Relaxed structures: Cd2Zn2S3Se

The amount of Cu in Cd2Zn2S3Se was varied, by putting it in place of one Zn atom in cells of 40 and 16 atoms. In each cell the atoms and the lattice relaxed.

Cd2Zn2S3Se (Fmm2), relaxed in r2SCAN:
{"group": "Fmm2", "cell": {"a": 7.979, "b": 8.034, "c": 11.532}, "sites": [["Cd", "8d", 0.2426, 0, 0.5034], ["S", "4a", 0, 0, 0.3614], ["S", "8b", 0.25, 0.25, 0.1374], ["Se", "4a", 0, 0, 0.8625], ["Zn", "8c", 0, 0.2417, 0.2472]]}

Cu substituting for Zn in Cd2Zn2S3Se (Fmm2), 10% Cu, spin-polarized, relaxed in r2SCAN:
40
Lattice="-4.0299 -8.0132 -5.6928 -4.0355 -8.0132 5.6967 -8.0683 4.0066 5.6987" pbc="T T T"
Zn -6.021 -8.007 -2.876
S -4.032 -8.012 -1.672
Se -4.042 -3.996 -1.575
Se -8.09 -7.996 -1.543
Cd -8.065 -10.075 0.047
Cd -4.019 -6.099 -0.018
Cd -4.032 -1.946 0.045
Cd -8.05 -13.967 0.105
Cd -8.075 -5.951 0.098
S -10.123 -14.018 1.555
S -10.105 -10.047 1.55
S -6.031 -9.987 1.553
S -6.01 -6.012 1.558
S -6.037 -1.994 1.583
S -2.028 -2.015 1.582
S -10.072 -6.027 1.66
S -10.075 -1.985 1.659
Zn -10.176 -12.031 2.829
Zn -10.022 -8.067 2.828
Zn -6.092 -8.001 2.827
Cu -10.151 -4.006 2.759
Zn -5.941 -4.011 2.82
Zn -2.076 -4.033 2.811
Zn -6.126 0.025 2.812
Se -8.072 -4.006 4.033
S -8.057 -8.027 4.11
S -4.009 -4.026 4.141
S -8.061 0.038 4.138
S -12.115 -12.026 4.154
Se -12.104 -8.046 4.15
Cd -8.093 -6.046 5.683
Cd -12.102 -5.921 5.679
Cd -8.08 -1.965 5.683
Cd -12.118 -10.089 5.793
Cd -8.046 1.959 5.799
S -10.095 -5.993 7.238
S -10.084 -2.021 7.239
Zn -14.045 -7.96 8.528
Zn -10.021 -4.008 8.519
Se -12.086 -4.002 9.866

Cu substituting for Zn in Cd2Zn2S3Se (Fmm2), 10% Cu, spin-polarized, relaxed in PBEsol:
40
Lattice="-3.9906 -7.9319 -5.6697 -3.993 -7.9314 5.6707 -7.9902 3.9688 5.672" pbc="T T T"
Zn -5.929 -7.926 -2.855
Se -3.994 -3.96 -1.564
Se -7.999 -7.918 -1.545
Cd -7.984 -9.973 0.044
Cd -3.988 -6.037 0.001
Cd -3.992 -1.924 0.045
Cd -7.961 -13.823 0.088
Cd -8.003 -5.889 0.084
S -10.003 -13.877 1.549
S -9.998 -9.933 1.543
S -5.975 -9.897 1.546
S -9.979 -5.939 1.623
S -5.968 -5.948 1.553
S -9.978 -1.988 1.622
S -5.984 -1.979 1.567
S -2.002 -1.986 1.567
Zn -10.065 -11.903 2.813
Zn -9.919 -7.952 2.796
Zn -6.043 -7.924 2.811
Cu -10.068 -3.964 2.754
Zn -5.911 -3.969 2.821
Zn -2.06 -3.981 2.798
Zn -6.064 0.016 2.798
S -11.957 -3.959 4.036
Se -8.021 -3.966 4.035
S -11.989 -11.898 4.129
Se -11.982 -7.946 4.123
S -7.984 -7.938 4.098
S -3.979 -3.98 4.119
S -7.985 0.024 4.115
Cd -7.996 -5.98 5.671
Cd -11.981 -5.855 5.668
Cd -7.994 -1.948 5.669
Cd -12 -9.976 5.752
Cd -7.965 1.932 5.757
S -9.988 -5.936 7.207
S -9.985 -1.991 7.208
Zn -13.903 -7.908 8.469
Zn -9.918 -3.964 8.477
Se -11.973 -3.961 9.81

Cu substituting for Zn in Cd2Zn2S3Se (Fmm2), 25% Cu, relaxed in r2SCAN:
16
Lattice="3.9983 0 5.7252 4.0051 0 -5.73 0 7.9526 0" pbc="T T T"
Cd 4.026 2.024 -5.695
Cd 4.026 5.929 -5.695
Zn 2.074 0 -2.88
Cu 5.905 0 -2.919
S 4.025 0 -1.603
Se 4.008 3.976 -1.567
Cd 3.984 1.909 0.045
Cd 3.984 6.044 0.045
S 2 1.958 1.61
S 6.008 1.984 1.564
S 2 5.995 1.61
S 6.008 5.968 1.564
Zn 2.069 3.976 2.809
Zn 5.941 3.976 2.823
Se 3.965 0 4.11
S 4.005 3.976 4.14

Cu substituting for Zn in Cd2Zn2S3Se (Fmm2), 25% Cu, relaxed in PBEsol:
16
Lattice="3.9666 0 5.6818 3.9724 0 -5.6859 0 7.8799 0" pbc="T T T"
Cd 3.997 2.004 -5.65
Cd 3.997 5.876 -5.65
Zn 2.058 0 -2.852
Cu 5.852 0 -2.896
S 4.002 0 -1.589
Se 3.977 3.94 -1.554
Cd 3.95 1.889 0.047
Cd 3.95 5.991 0.047
S 5.961 1.965 1.549
S 5.961 5.915 1.549
S 1.984 1.93 1.598
S 1.984 5.95 1.598
Zn 2.055 3.94 2.782
Zn 5.891 3.94 2.801
Se 3.923 0 4.074
S 3.972 3.94 4.113
